Relaxed structures: YSc2InN4

Biaxial strain was applied to YSc2InN4 in the (001) plane. Positive strain is tensile. The atoms and the rest of the lattice relaxed, so that the only stress is the imposed one.

YSc2InN4 (I-4m2), -1% biaxial strain in the (001) plane, relaxed in PBE (VASP):
{"group": "I-4m2", "cell": {"a": 4.632, "c": 9.405}, "sites": [["In", "2d", 0, 0.5, 0.75], ["N", "4e", 0, 0, 0.2585], ["N", "4f", 0, 0.5, 0.0131], ["Sc", "2b", 0, 0, 0.5], ["Sc", "2c", 0, 0.5, 0.25], ["Y", "2a", 0, 0, 0]]}

YSc2InN4 (I-4m2), -1% biaxial strain in the (001) plane, relaxed in LDA (SIESTA):
{"group": "I-4m2", "cell": {"a": 4.552, "c": 9.246}, "sites": [["In", "2d", 0, 0.5, 0.75], ["N", "4e", 0, 0, 0.2589], ["N", "4f", 0, 0.5, 0.014], ["Sc", "2b", 0, 0, 0.5], ["Sc", "2c", 0, 0.5, 0.25], ["Y", "2a", 0, 0, 0]]}

YSc2InN4 (I-4m2), +1% biaxial strain in the (001) plane, relaxed in PBE (VASP):
{"group": "I-4m2", "cell": {"a": 4.725, "c": 9.274}, "sites": [["In", "2d", 0, 0.5, 0.75], ["N", "4e", 0, 0, 0.2587], ["N", "4f", 0, 0.5, 0.0113], ["Sc", "2b", 0, 0, 0.5], ["Sc", "2c", 0, 0.5, 0.25], ["Y", "2a", 0, 0, 0]]}

YSc2InN4 (I-4m2), +1% biaxial strain in the (001) plane, relaxed in LDA (SIESTA):
{"group": "I-4m2", "cell": {"a": 4.643, "c": 9.129}, "sites": [["In", "2d", 0, 0.5, 0.75], ["N", "4e", 0, 0, 0.2591], ["N", "4f", 0, 0.5, 0.0121], ["Sc", "2b", 0, 0, 0.5], ["Sc", "2c", 0, 0.5, 0.25], ["Y", "2a", 0, 0, 0]]}

YSc2InN4 (I-4m2), +2% biaxial strain in the (001) plane, relaxed in PBE (VASP):
{"group": "I-4m2", "cell": {"a": 4.772, "c": 9.213}, "sites": [["In", "2d", 0, 0.5, 0.75], ["N", "4e", 0, 0, 0.2588], ["N", "4f", 0, 0.5, 0.0105], ["Sc", "2b", 0, 0, 0.5], ["Sc", "2c", 0, 0.5, 0.25], ["Y", "2a", 0, 0, 0]]}

YSc2InN4 (I-4m2), +2% biaxial strain in the (001) plane, relaxed in LDA (SIESTA):
{"group": "I-4m2", "cell": {"a": 4.689, "c": 9.075}, "sites": [["In", "2d", 0, 0.5, 0.75], ["N", "4e", 0, 0, 0.2592], ["N", "4f", 0, 0.5, 0.0113], ["Sc", "2b", 0, 0, 0.5], ["Sc", "2c", 0, 0.5, 0.25], ["Y", "2a", 0, 0, 0]]}

YSc2InN4 (I-4m2), +2% biaxial strain in the (001) plane, other dimensions held, relaxed in PBE (VASP):
{"group": "I-4m2", "cell": {"a": 4.772, "c": 9.338}, "sites": [["In", "2d", 0, 0.5, 0.75], ["N", "4e", 0, 0, 0.2588], ["N", "4f", 0, 0.5, 0.0114], ["Sc", "2b", 0, 0, 0.5], ["Sc", "2c", 0, 0.5, 0.25], ["Y", "2a", 0, 0, 0]]}

YSc2InN4 (I-4m2), +2% biaxial strain in the (001) plane, other dimensions held, relaxed in LDA (SIESTA):
{"group": "I-4m2", "cell": {"a": 4.689, "c": 9.187}, "sites": [["In", "2d", 0, 0.5, 0.75], ["N", "4e", 0, 0, 0.2591], ["N", "4f", 0, 0.5, 0.0121], ["Sc", "2b", 0, 0, 0.5], ["Sc", "2c", 0, 0.5, 0.25], ["Y", "2a", 0, 0, 0]]}
